Relaxed structures: ZrTiSe3Te

Hydrostatic pressure was applied to ZrTiSe3Te. The atoms and the lattice relaxed at each pressure.

ZrTiSe3Te (Cm), at 1.5 GPa, relaxed in r2SCAN+rVV10 (VASP):
{"group": "Cm", "cell": {"a": 13.814, "b": 3.697, "c": 6.416, "beta": 117.17}, "sites": [["Se", "2a", 0.1226, 0.5, 0.9454], ["Se", "2a", 0.3716, 0, 0.0565], ["Se", "2a", 0.3743, 0.5, 0.5266], ["Te", "2a", 0.1423, 0, 0.4813], ["Ti", "2a", 0.4957, 0, 0.5017], ["Zr", "2a", 0.4935, 0.5, 0.9884]]}

ZrTiSe3Te (Cm), at 1.5 GPa, relaxed in rev-vdW-DF2 (VASP):
{"group": "Cm", "cell": {"a": 13.736, "b": 3.654, "c": 6.353, "beta": 117.17}, "sites": [["Se", "2a", 0.1267, 0.5, 0.9498], ["Se", "2a", 0.3683, 0, 0.0524], ["Se", "2a", 0.3706, 0.5, 0.5232], ["Te", "2a", 0.1451, 0, 0.4848], ["Ti", "2a", 0.4952, 0, 0.5012], ["Zr", "2a", 0.4941, 0.5, 0.9885]]}

ZrTiSe3Te (Cm), at 3 GPa, relaxed in r2SCAN+rVV10 (VASP):
{"group": "Cm", "cell": {"a": 13.608, "b": 3.668, "c": 6.368, "beta": 117.45}, "sites": [["Se", "2a", 0.1255, 0.5, 0.9485], ["Se", "2a", 0.3689, 0, 0.0538], ["Se", "2a", 0.3715, 0.5, 0.5236], ["Te", "2a", 0.1447, 0, 0.484], ["Ti", "2a", 0.4957, 0, 0.5016], ["Zr", "2a", 0.4937, 0.5, 0.9885]]}

ZrTiSe3Te (Cm), at 3 GPa, relaxed in rev-vdW-DF2 (VASP):
{"group": "Cm", "cell": {"a": 13.553, "b": 3.624, "c": 6.302, "beta": 117.41}, "sites": [["Se", "2a", 0.1295, 0.5, 0.9529], ["Se", "2a", 0.3657, 0, 0.0496], ["Se", "2a", 0.368, 0.5, 0.5202], ["Te", "2a", 0.1472, 0, 0.4874], ["Ti", "2a", 0.4954, 0, 0.5014], ["Zr", "2a", 0.4942, 0.5, 0.9885]]}

ZrTiSe3Te (Cm), at 4.5 GPa, relaxed in r2SCAN+rVV10 (VASP):
{"group": "Cm", "cell": {"a": 13.453, "b": 3.641, "c": 6.324, "beta": 117.64}, "sites": [["Se", "2a", 0.1278, 0.5, 0.951], ["Se", "2a", 0.3668, 0, 0.0516], ["Se", "2a", 0.3693, 0.5, 0.5212], ["Te", "2a", 0.1465, 0, 0.4861], ["Ti", "2a", 0.4957, 0, 0.5016], ["Zr", "2a", 0.4938, 0.5, 0.9886]]}

ZrTiSe3Te (Cm), at 4.5 GPa, relaxed in rev-vdW-DF2 (VASP):
{"group": "Cm", "cell": {"a": 13.419, "b": 3.596, "c": 6.255, "beta": 117.55}, "sites": [["Se", "2a", 0.1317, 0.5, 0.9554], ["Se", "2a", 0.3638, 0, 0.0475], ["Se", "2a", 0.366, 0.5, 0.5179], ["Te", "2a", 0.1488, 0, 0.4893], ["Ti", "2a", 0.4956, 0, 0.5015], ["Zr", "2a", 0.4942, 0.5, 0.9884]]}
